Relaxed structures: Ba2AlTe4

In Ba2AlTe4, one Te atom in 16 (site 1 of 3) was replaced by As, Br or I. All runs used one cell of 28 atoms, in which the atoms and the lattice relaxed.

Ba2AlTe4 (P21/m), relaxed in PBEsol:
{"group": "P2_1/m", "cell": {"a": 7.959, "b": 6.646, "c": 9.795, "beta": 107.86}, "sites": [["Al", "2e", 0.2428, 0.25, 0.1893], ["Ba", "2e", 0.223, 0.75, 0.4278], ["Ba", "2e", 0.2626, 0.75, 0.9441], ["Te", "2e", 0.0745, 0.25, 0.3768], ["Te", "2e", 0.096, 0.25, 0.9159], ["Te", "4f", 0.4905, 0.0088, 0.7351]]}

Ba2AlTe4 (P21/m), relaxed in HSE06:
{"group": "P2_1/m", "cell": {"a": 8.165, "b": 6.719, "c": 9.931, "beta": 107.55}, "sites": [["Al", "2e", 0.2434, 0.25, 0.1885], ["Ba", "2e", 0.2233, 0.75, 0.4306], ["Ba", "2e", 0.2585, 0.75, 0.9417], ["Te", "2e", 0.0772, 0.25, 0.373], ["Te", "2e", 0.0973, 0.25, 0.9205], ["Te", "4f", 0.4984, 0.0079, 0.738]]}

Ba2AlTe4 (P21/m), relaxed in HSE12s:
{"group": "P2_1/m", "cell": {"a": 8.164, "b": 6.717, "c": 9.929, "beta": 107.55}, "sites": [["Al", "2e", 0.2437, 0.25, 0.1887], ["Ba", "2e", 0.2228, 0.75, 0.4309], ["Ba", "2e", 0.2589, 0.75, 0.9415], ["Te", "2e", 0.0773, 0.25, 0.3726], ["Te", "2e", 0.0976, 0.25, 0.9211], ["Te", "4f", 0.4986, 0.0078, 0.7379]]}

As substituting for Te (site 1 of 3) in Ba2AlTe4 (P21/m), 1 in 16, relaxed in r2SCAN:
28
Lattice="-8.1372 6.7925 0.041 -8.1372 -6.7925 0.041 5.1028 0 9.4183" pbc="T T T"
Ba -10.458 1.74 0.597
Ba -2.321 1.656 0.556
As -8.763 5.094 0.71
Te -9.289 -1.698 0.758
Al -6.73 -5.228 1.857
Al -6.73 1.832 1.857
Te -4.874 -3.494 2.487
Te -4.874 0.098 2.487
Te -12.959 -0.198 2.594
Te -4.821 3.594 2.553
Te -0.531 1.683 3.522
Te -8.668 1.714 3.563
Ba -7.84 5.094 3.964
Ba -7.541 -1.698 4.128
Ba -3.539 -5.12 5.413
Ba -3.539 1.724 5.413
Te -10.622 -1.698 5.906
Te -2.589 -1.698 5.973
Te -6.319 -3.63 6.956
Te 1.821 -0.185 6.986
Te -6.319 0.234 6.956
Te -6.317 3.582 7.027
Al -4.64 -1.698 7.611
Al -4.201 5.094 7.829
Te -2.074 -5.212 8.738
Te -2.074 1.816 8.738
Ba -8.716 -1.698 8.845
Ba -0.879 -1.698 8.979

As substituting for Te (site 1 of 3) in Ba2AlTe4 (P21/m), 1 in 16, relaxed in PBEsol:
28
Lattice="-7.9449 6.6304 0.0746 -7.9449 -6.6304 0.0746 4.9425 0 9.2572" pbc="T T T"
Ba -2.283 1.593 0.549
Ba -10.228 1.722 0.624
Te -9.055 -1.658 0.832
As -8.546 4.973 0.811
Al -6.605 -5.083 1.847
Al -6.605 1.768 1.847
Te -4.74 -3.328 2.487
Te -4.74 0.013 2.487
Te -4.664 3.446 2.537
Te -12.609 -0.131 2.612
Te -0.567 1.645 3.506
Te -8.511 1.67 3.581
Ba -7.578 4.973 3.95
Ba -7.417 -1.658 4.074
Ba -3.507 -4.994 5.354
Ba -3.507 1.679 5.354
Te -2.518 -1.658 5.845
Te -10.378 -1.658 5.854
Te -6.255 -3.529 6.862
Te 1.727 -0.123 6.857
Te -6.255 0.214 6.862
Te -6.218 3.438 6.932
Al -4.517 -1.658 7.525
Al -4.131 4.973 7.755
Te -2.077 -5.077 8.563
Te -2.077 1.762 8.563
Ba -8.532 -1.658 8.799
Ba -0.87 -1.658 8.821

As substituting for Te (site 1 of 3) in Ba2AlTe4 (P21/m), 1 in 16, relaxed in HSE06:
28
Lattice="-8.1347 6.7621 0.0531 -8.1347 -6.7621 0.0531 5.0871 0 9.4093" pbc="T T T"
Ba -10.462 1.721 0.621
Ba -2.327 1.66 0.568
As -8.669 5.072 0.725
Te -9.299 -1.691 0.766
Al -6.759 -5.246 1.858
Al -6.759 1.865 1.858
Te -4.904 -3.521 2.474
Te -4.904 0.14 2.474
Te -12.966 -0.234 2.614
Te -4.832 3.615 2.561
Te -0.539 1.67 3.524
Te -8.674 1.711 3.577
Ba -7.852 5.072 3.998
Ba -7.501 -1.691 4.146
Ba -3.557 -5.094 5.407
Ba -3.557 1.713 5.407
Te -10.623 -1.691 5.902
Te -2.6 -1.691 5.988
Te -6.312 -3.633 6.961
Te 1.829 -0.213 7.01
Te -6.312 0.252 6.961
Te -6.305 3.594 7.063
Al -4.659 -1.691 7.613
Al -4.15 5.072 7.841
Te -2.125 -5.231 8.74
Te -2.125 1.85 8.74
Ba -8.684 -1.691 8.822
Ba -0.921 -1.691 8.997

Br substituting for Te (site 1 of 3) in Ba2AlTe4 (P21/m), 1 in 16, relaxed in r2SCAN:
28
Lattice="-8.0628 6.9987 -0.003 -8.0628 -6.9987 -0.003 5.1072 0 9.3806" pbc="T T T"
Br -9.084 5.249 0.441
Ba -10.355 1.619 0.55
Ba -2.293 1.88 0.553
Te -9.105 -1.75 0.746
Al -6.567 -5.26 1.805
Al -6.567 1.761 1.805
Te -4.749 -3.46 2.449
Te -4.749 -0.039 2.449
Te -12.842 -0.095 2.487
Te -4.779 3.594 2.49
Te -0.463 1.68 3.507
Te -8.526 1.819 3.504
Ba -7.526 -1.75 3.987
Ba -7.451 5.249 4.208
Ba -3.48 -5.226 5.366
Ba -3.48 1.726 5.366
Te -10.555 -1.75 5.859
Te -2.475 -1.75 5.864
Te -6.266 -3.496 6.9
Te -6.266 -0.004 6.9
Te 1.818 0.141 7.01
Te -6.245 3.359 7.007
Al -4.523 5.249 7.419
Al -4.413 -1.75 7.576
Te -1.943 -5.308 8.653
Te -1.943 1.809 8.653
Ba -8.738 -1.75 8.834
Ba -0.692 -1.75 8.855

Br substituting for Te (site 1 of 3) in Ba2AlTe4 (P21/m), 1 in 16, relaxed in PBEsol:
28
Lattice="-7.8755 6.862 0.0285 -7.8755 -6.862 0.0285 4.952 0 9.2009" pbc="T T T"
Ba -2.248 1.83 0.543
Br -8.851 5.147 0.53
Ba -10.123 1.601 0.572
Te -8.906 -1.716 0.813
Al -6.429 -5.134 1.799
Al -6.429 1.703 1.799
Te -4.594 -3.355 2.44
Te -4.594 -0.076 2.44
Te -12.51 -0.087 2.511
Te -4.634 3.518 2.483
Te -0.48 1.663 3.492
Te -8.356 1.768 3.521
Ba -7.344 -1.716 3.949
Ba -7.284 5.147 4.117
Ba -3.45 -5.127 5.296
Ba -3.45 1.696 5.296
Te -2.429 -1.716 5.724
Te -10.302 -1.716 5.773
Te -6.195 -3.455 6.795
Te -6.195 0.024 6.795
Te 1.692 0.141 6.866
Te -6.183 3.29 6.894
Al -4.429 5.147 7.323
Al -4.337 -1.716 7.46
Te -1.931 -5.196 8.466
Te -1.931 1.765 8.466
Ba -8.546 -1.716 8.74
Ba -0.719 -1.716 8.706

Br substituting for Te (site 1 of 3) in Ba2AlTe4 (P21/m), 1 in 16, relaxed in HSE06:
28
Lattice="-8.0638 6.9483 -0.0067 -8.0638 -6.9483 -0.0067 5.1121 0 9.3922" pbc="T T T"
Br -9.092 5.211 0.412
Ba -10.351 1.599 0.551
Ba -2.288 1.875 0.557
Te -9.084 -1.737 0.752
Al -6.583 -5.23 1.795
Al -6.583 1.756 1.795
Te -4.758 -3.457 2.445
Te -4.758 -0.018 2.445
Te -12.851 -0.119 2.47
Te -4.787 3.593 2.477
Te -0.463 1.661 3.506
Te -8.527 1.813 3.499
Ba -7.503 -1.737 3.989
Ba -7.428 5.211 4.252
Ba -3.491 -5.188 5.363
Ba -3.491 1.714 5.363
Te -10.564 -1.737 5.851
Te -2.464 -1.737 5.879
Te -6.254 -3.451 6.917
Te -6.254 -0.023 6.917
Te 1.829 0.163 7.024
Te -6.235 3.311 7.018
Al -4.527 5.211 7.418
Al -4.379 -1.737 7.602
Te -1.948 -5.267 8.66
Te -1.948 1.793 8.66
Ba -8.76 -1.737 8.82
Ba -0.675 -1.737 8.867

I substituting for Te (site 1 of 3) in Ba2AlTe4 (P21/m), 1 in 16, relaxed in r2SCAN:
28
Lattice="-8.0811 7.0118 0.0002 -8.0811 -7.0118 0.0002 5.1149 0 9.3807" pbc="T T T"
Ba -10.382 1.607 0.553
Ba -2.301 1.899 0.553
Te -9.115 -1.753 0.74
I -9.164 5.259 0.673
Al -6.591 -5.272 1.808
Al -6.591 1.766 1.808
Te -4.765 -3.479 2.446
Te -4.765 -0.027 2.446
Te -12.879 -0.099 2.493
Te -4.798 3.605 2.493
Te -0.464 1.713 3.513
Te -8.545 1.793 3.513
Ba -7.534 -1.753 3.979
Ba -7.485 5.259 4.192
Ba -3.482 -5.232 5.364
Ba -3.482 1.726 5.364
Te -10.572 -1.753 5.866
Te -2.476 -1.753 5.861
Te -6.269 -3.496 6.891
Te -6.269 -0.01 6.891
Te 1.815 0.155 6.99
Te -6.266 3.351 6.99
Al -4.564 5.259 7.352
Al -4.414 -1.753 7.571
Te -1.947 -5.317 8.654
Te -1.947 1.812 8.654
Ba -8.725 -1.753 8.828
Ba -0.685 -1.753 8.851

I substituting for Te (site 1 of 3) in Ba2AlTe4 (P21/m), 1 in 16, relaxed in PBEsol:
28
Lattice="-7.889 6.8715 0.0325 -7.889 -6.8715 0.0325 4.9559 0 9.21" pbc="T T T"
Ba -2.259 1.847 0.542
Ba -10.148 1.589 0.575
I -8.932 5.154 0.743
Te -8.91 -1.718 0.807
Al -6.449 -5.146 1.804
Al -6.449 1.71 1.804
Te -4.61 -3.369 2.44
Te -4.61 -0.067 2.44
Te -12.538 -0.09 2.522
Te -4.649 3.525 2.489
Te -0.484 1.685 3.497
Te -8.373 1.751 3.529
Ba -7.353 -1.718 3.943
Ba -7.3 5.154 4.123
Ba -3.449 -5.129 5.3
Ba -3.449 1.693 5.3
Te -2.426 -1.718 5.73
Te -10.31 -1.718 5.785
Te -6.195 -3.45 6.791
Te -6.195 0.014 6.791
Te 1.69 0.16 6.857
Te -6.199 3.276 6.89
Al -4.465 5.154 7.265
Al -4.332 -1.718 7.465
Te -1.937 -5.205 8.478
Te -1.937 1.77 8.478
Ba -8.531 -1.718 8.747
Ba -0.709 -1.718 8.713

I substituting for Te (site 1 of 3) in Ba2AlTe4 (P21/m), 1 in 16, relaxed in HSE06 (doubtful: this method may have relaxed the cell to another structure than the given one):
28
Lattice="-8.0878 7.0145 -0.0059 -8.0878 -7.0145 -0.0059 5.1263 0 9.3818" pbc="T T T"
Ba -10.367 1.579 0.513
Ba -2.28 1.929 0.519
I -9.142 5.261 0.639
Te -9.092 -1.754 0.747
Al -6.659 -5.388 1.782
Al -6.659 1.881 1.782
Te -4.779 -3.722 2.43
Te -4.779 0.215 2.43
Te -12.883 -0.296 2.469
Te -4.795 3.804 2.475
Te -0.478 1.666 3.508
Te -8.565 1.841 3.502
Ba -7.405 -1.754 3.995
Ba -7.562 5.261 4.285
Ba -3.501 -5.244 5.404
Ba -3.501 1.737 5.404
Te -10.594 -1.754 5.794
Te -2.487 -1.754 5.917
Te -6.24 -3.539 6.89
Te -6.24 0.032 6.89
Te 1.839 0.138 7.012
Te -6.248 3.37 7.007
Al -4.55 5.261 7.344
Al -4.463 -1.754 7.585
Te -1.939 -5.36 8.638
Te -1.939 1.853 8.638
Ba -8.731 -1.754 8.682
Ba -0.651 -1.754 8.898

I substituting for Te (site 1 of 3) in Ba2AlTe4 (P21/m), 1 in 16, relaxed in HSE12s (doubtful: this method may have relaxed the cell to another structure than the given one):
28
Lattice="-8.0866 7.0136 -0.0066 -8.0866 -7.0136 -0.0066 5.1264 0 9.3804" pbc="T T T"
Ba -10.369 1.579 0.513
Ba -2.283 1.928 0.52
I -9.141 5.26 0.633
Te -9.091 -1.753 0.741
Al -6.656 -5.39 1.782
Al -6.656 1.884 1.782
Te -4.781 -3.725 2.43
Te -4.781 0.218 2.43
Te -12.882 -0.3 2.468
Te -4.795 3.807 2.474
Te -0.476 1.663 3.504
Te -8.563 1.844 3.497
Ba -7.408 -1.753 3.994
Ba -7.565 5.26 4.285
Ba -3.495 -5.243 5.402
Ba -3.495 1.736 5.402
Te -10.594 -1.753 5.794
Te -2.487 -1.753 5.92
Te -6.236 -3.539 6.886
Te -6.236 0.032 6.886
Te 1.842 0.136 7.011
Te -6.244 3.371 7.004
Al -4.55 5.26 7.342
Al -4.464 -1.753 7.581
Te -1.938 -5.362 8.641
Te -1.938 1.855 8.641
Ba -8.727 -1.753 8.677
Ba -0.647 -1.753 8.898
